Relaxed structures: Nd2Cu2Cd

Films of Nd2Cu2Cd with (110) faces were cut to different thicknesses. Each has the bulk's composition, and bare surfaces. The in-plane lattice was held at the bulk's, and all atoms relaxed.

Nd2Cu2Cd (Cmmm), spin-polarized, relaxed in PBEsol:
{"group": "Cmmm", "cell": {"a": 4.219, "b": 13.962, "c": 3.74}, "sites": [["Cd", "2c", 0, 0.5, 0.5], ["Cu", "4j", 0, 0.2981, 0.5], ["Nd", "4i", 0, 0.1325, 0]]}

The (110) surface of Nd2Cu2Cd (Cmmm), 4.0 Å film, spin-polarized, relaxed in PBEsol:
5
Lattice="3.7406 0 0 0 7.2936 0 0 0 15.9663" pbc="T T F"
Nd 0 5.432 6.57
Cu 1.87 3.181 7.299
Cd 1.87 0.609 7.983
Cu 1.87 5.33 8.667
Nd 0 3.079 9.396
